Crystal record: Co2Sb (P4/nmm)

The starting structure is that of Cu2Sb (P4/nmm), with Cu replaced by Co.

Method
The geometry is from PBEsol (VASP, 450 eV cutoff) under symmetry constraints. Values from the machine-learned potential PET-OMat-S follow a separate relaxation.

Computing times, on virtual CPUs of a shared server
Method | k-points | One run
PBEsol (VASP) | 10×10×6 | 3 min on 2 CPUs
PET-OMat-S | n/a | under 1 s on 1 CPU
One run is the wall time to compute the 6-atom cell from scratch, at fixed geometry with those k-points, plus any analysis of its bands, orbitals and charges, which differs between methods.

The density of states is a broadened average over interpolated bands, and can be 20% or more from the value at the Fermi level itself. Bulk Co2Sb was computed with parallel spins. At its relaxed geometry under PBEsol, the lower of two antiparallel starts ends within 15 meV per magnetic atom, so the true order is left open.

Structure
The crystal is tetragonal (P4/nmm). Its primitive cell in fractional coordinates:
a, b, c = 3.713, 3.713, 6.003 Å; α, β, γ = 90°, 90°, 90°
Co 0 0 0
Co 0.5 0.5 0
Co 0.5 0 0.2644
Co 0 0.5 0.7356
Sb 0.5 0 0.6888
Sb 0 0.5 0.3112

Properties
Property | PBEsol | PET-OMat-S
Formation energy (eV/atom) | 0.024 | 0.074
Spin moment per atom (μB) | 0.51 | n/a
Volume per atom (Å³) | 13.80 | 14.65
Bulk modulus (GPa) | 137 | 98
Density of states at E_F (states/eV per atom) | 1.45 | n/a
Shear modulus (GPa) | 55 | 38
Highest phonon at Γ (cm⁻¹) | 254 | 232

It has no band gap in PBEsol, and the states at the Fermi level are mainly Co d.

Stability
At 0 K, PBEsol finds no imaginary vibration at the zone centre. In PBEsol it is unstable against its elements.